Relaxed structures: AuSn2Sb

In AuSn2Sb, every Au atom was replaced by Cu or Ag. Each began in the structure of AuSn2Sb, and the atoms and the lattice relaxed within its symmetry.

AuSn2Sb (R-3m), relaxed in LDA (VASP):
{"group": "R-3m", "cell": {"a": 4.162, "c": 19.679}, "sites": [["Au", "3a", 0, 0, 0], ["Sb", "3b", 0, 0, 0.5], ["Sn", "6c", 0, 0, 0.2602]]}

CuSn2Sb (R-3m), relaxed in LDA (VASP):
{"group": "R-3m", "cell": {"a": 4.047, "c": 19.236}, "sites": [["Cu", "3a", 0, 0, 0], ["Sb", "3b", 0, 0, 0.5], ["Sn", "6c", 0, 0, 0.2672]]}

CuSn2Sb (R-3m), relaxed in r2SCAN (our DFT code):
{"group": "R-3m", "cell": {"a": 4.159, "c": 19.088}, "sites": [["Cu", "3a", 0, 0, 0], ["Sb", "3b", 0, 0, 0.5], ["Sn", "6c", 0, 0, 0.2663]]}

AgSn2Sb (R-3m), relaxed in PBEsol (our DFT code):
{"group": "R-3m", "cell": {"a": 4.211, "c": 19.797}, "sites": [["Ag", "3a", 0, 0, 0], ["Sb", "3b", 0, 0, 0.5], ["Sn", "6c", 0, 0, 0.2586]]}

AgSn2Sb (R-3m), relaxed in LDA (VASP):
{"group": "R-3m", "cell": {"a": 4.18, "c": 19.604}, "sites": [["Ag", "3a", 0, 0, 0], ["Sb", "3b", 0, 0, 0.5], ["Sn", "6c", 0, 0, 0.2595]]}

CuSn2Sb (R-3m), held on the lattice of AuSn2Sb, relaxed in PBEsol (our DFT code):
{"group": "R-3m", "cell": {"a": 4.192, "c": 19.791}, "sites": [["Cu", "3a", 0, 0, 0], ["Sb", "3b", 0, 0, 0.5], ["Sn", "6c", 0, 0, 0.2667]]}

CuSn2Sb (R-3m), held on the lattice of AuSn2Sb, relaxed in LDA (VASP):
{"group": "R-3m", "cell": {"a": 4.162, "c": 19.679}, "sites": [["Cu", "3a", 0, 0, 0], ["Sb", "3b", 0, 0, 0.5], ["Sn", "6c", 0, 0, 0.2672]]}

CuSn2Sb (R-3m), held on the lattice of AuSn2Sb, relaxed in r2SCAN (our DFT code):
{"group": "R-3m", "cell": {"a": 4.219, "c": 20.058}, "sites": [["Cu", "3a", 0, 0, 0], ["Sb", "3b", 0, 0, 0.5], ["Sn", "6c", 0, 0, 0.2648]]}
